Relaxed structures: WMoS4

A uniaxial stress strained WMoS4 along [11-20]. Positive strain is tensile. The atoms and the rest of the lattice relaxed, so that the only stress is the imposed one.

WMoS4 (P-6m2), relaxed in BEEF-vdW (VASP):
{"group": "P-6m2", "cell": {"a": 3.191, "c": 13.274}, "sites": [["Mo", "1a", 0, 0, 0], ["S", "2g", 0, 0, 0.3814], ["S", "2i", "2/3", "1/3", 0.1179], ["W", "1f", "2/3", "1/3", 0.5]]}

WMoS4 (P-6m2), -1% uniaxial strain along [11-20], relaxed in r2SCAN+D3(BJ) (VASP):
{"group": "Amm2", "cell": {"a": 12.376, "b": 3.137, "c": 5.502}, "sites": [["Mo", "2b", 0.5, 0, 0.6665], ["S", "4c", 0.1265, 0, 0.6675], ["S", "4c", 0.3741, 0, 0.9992], ["W", "2a", 0, 0, 0.0002]]}

WMoS4 (P-6m2), -1% uniaxial strain along [11-20], relaxed in rev-vdW-DF2 (Quantum ESPRESSO):
{"group": "Amm2", "cell": {"a": 12.415, "b": 3.139, "c": 5.505}, "sites": [["Mo", "2b", 0.5, 0, 0.6665], ["S", "4c", 0.1275, 0, 0.6675], ["S", "4c", 0.3732, 0, 0.9991], ["W", "2a", 0, 0, 0.0001]]}

WMoS4 (P-6m2), -1% uniaxial strain along [11-20], relaxed in BEEF-vdW (VASP):
{"group": "Amm2", "cell": {"a": 13.296, "b": 3.16, "c": 5.54}, "sites": [["Mo", "2b", 0.5, 0, 0.6664], ["S", "4c", 0.1187, 0, 0.6676], ["S", "4c", 0.382, 0, 0.9991], ["W", "2a", 0, 0, 0.0002]]}

WMoS4 (P-6m2), -1% uniaxial strain along [11-20], relaxed in r2SCAN+rVV10 (VASP):
{"group": "Amm2", "cell": {"a": 12.469, "b": 3.139, "c": 5.504}, "sites": [["Mo", "2b", 0.5, 0, 0.6664], ["S", "4c", 0.1255, 0, 0.6676], ["S", "4c", 0.3749, 0, 0.9991], ["W", "2a", 0, 0, 0.0002]]}

WMoS4 (P-6m2), -2% uniaxial strain along [11-20], relaxed in r2SCAN+D3(BJ) (VASP):
{"group": "Amm2", "cell": {"a": 12.393, "b": 3.105, "c": 5.514}, "sites": [["Mo", "2b", 0.5, 0, 0.6662], ["S", "4c", 0.1267, 0, 0.6684], ["S", "4c", 0.374, 0, 0.9982], ["W", "2a", 0, 0, 0.0004]]}

WMoS4 (P-6m2), -2% uniaxial strain along [11-20], relaxed in rev-vdW-DF2 (Quantum ESPRESSO):
{"group": "Amm2", "cell": {"a": 12.432, "b": 3.108, "c": 5.517}, "sites": [["Mo", "2b", 0.5, 0, 0.6664], ["S", "4c", 0.1277, 0, 0.6683], ["S", "4c", 0.373, 0, 0.9983], ["W", "2a", 0, 0, 0.0002]]}

WMoS4 (P-6m2), -2% uniaxial strain along [11-20], relaxed in BEEF-vdW (VASP):
{"group": "Amm2", "cell": {"a": 13.316, "b": 3.128, "c": 5.553}, "sites": [["Mo", "2b", 0.5, 0, 0.666], ["S", "4c", 0.1188, 0, 0.6687], ["S", "4c", 0.3819, 0, 0.998], ["W", "2a", 0, 0, 0.0006]]}

WMoS4 (P-6m2), -2% uniaxial strain along [11-20], relaxed in r2SCAN+rVV10 (VASP):
{"group": "Amm2", "cell": {"a": 12.489, "b": 3.107, "c": 5.517}, "sites": [["Mo", "2b", 0.5, 0, 0.666], ["S", "4c", 0.1257, 0, 0.6686], ["S", "4c", 0.3748, 0, 0.998], ["W", "2a", 0, 0, 0.0006]]}

WMoS4 (P-6m2), -3% uniaxial strain along [11-20], relaxed in r2SCAN+D3(BJ) (VASP):
{"group": "Amm2", "cell": {"a": 12.41, "b": 3.074, "c": 5.527}, "sites": [["Mo", "2b", 0.5, 0, 0.6659], ["S", "4c", 0.1268, 0, 0.6694], ["S", "4c", 0.3739, 0, 0.9973], ["W", "2a", 0, 0, 0.0007]]}

WMoS4 (P-6m2), -3% uniaxial strain along [11-20], relaxed in rev-vdW-DF2 (Quantum ESPRESSO):
{"group": "Amm2", "cell": {"a": 12.452, "b": 3.076, "c": 5.528}, "sites": [["Mo", "2b", 0.5, 0, 0.6663], ["S", "4c", 0.1278, 0, 0.6691], ["S", "4c", 0.3729, 0, 0.9975], ["W", "2a", 0, 0, 0.0003]]}

WMoS4 (P-6m2), -3% uniaxial strain along [11-20], relaxed in BEEF-vdW (VASP):
{"group": "Amm2", "cell": {"a": 13.338, "b": 3.096, "c": 5.565}, "sites": [["Mo", "2b", 0.5, 0, 0.6655], ["S", "4c", 0.119, 0, 0.6698], ["S", "4c", 0.3817, 0, 0.9969], ["W", "2a", 0, 0, 0.0011]]}

WMoS4 (P-6m2), -3% uniaxial strain along [11-20], relaxed in r2SCAN+rVV10 (VASP):
{"group": "Amm2", "cell": {"a": 12.508, "b": 3.075, "c": 5.53}, "sites": [["Mo", "2b", 0.5, 0, 0.6657], ["S", "4c", 0.1258, 0, 0.6696], ["S", "4c", 0.3746, 0, 0.997], ["W", "2a", 0, 0, 0.001]]}

WMoS4 (P-6m2), -3% uniaxial strain along [11-20], other dimensions held, relaxed in r2SCAN+D3(BJ) (VASP):
{"group": "Amm2", "cell": {"a": 12.358, "b": 3.074, "c": 5.489}, "sites": [["Mo", "2b", 0.5, 0, 0.666], ["S", "4c", 0.1276, 0, 0.669], ["S", "4c", 0.3731, 0, 0.9977], ["W", "2a", 0, 0, 0.0006]]}

WMoS4 (P-6m2), -3% uniaxial strain along [11-20], other dimensions held, relaxed in rev-vdW-DF2 (Quantum ESPRESSO):
{"group": "Amm2", "cell": {"a": 12.392, "b": 3.076, "c": 5.493}, "sites": [["Mo", "2b", 0.5, 0, 0.666], ["S", "4c", 0.1287, 0, 0.6691], ["S", "4c", 0.3721, 0, 0.9976], ["W", "2a", 0, 0, 0.0006]]}

WMoS4 (P-6m2), -3% uniaxial strain along [11-20], other dimensions held, relaxed in BEEF-vdW (VASP):
{"group": "Amm2", "cell": {"a": 13.274, "b": 3.096, "c": 5.528}, "sites": [["Mo", "2b", 0.5, 0, 0.6653], ["S", "4c", 0.1198, 0, 0.6697], ["S", "4c", 0.3809, 0, 0.997], ["W", "2a", 0, 0, 0.0014]]}

WMoS4 (P-6m2), -3% uniaxial strain along [11-20], other dimensions held, relaxed in r2SCAN+rVV10 (VASP):
{"group": "Amm2", "cell": {"a": 12.448, "b": 3.075, "c": 5.491}, "sites": [["Mo", "2b", 0.5, 0, 0.6657], ["S", "4c", 0.1267, 0, 0.6692], ["S", "4c", 0.3738, 0, 0.9975], ["W", "2a", 0, 0, 0.0009]]}
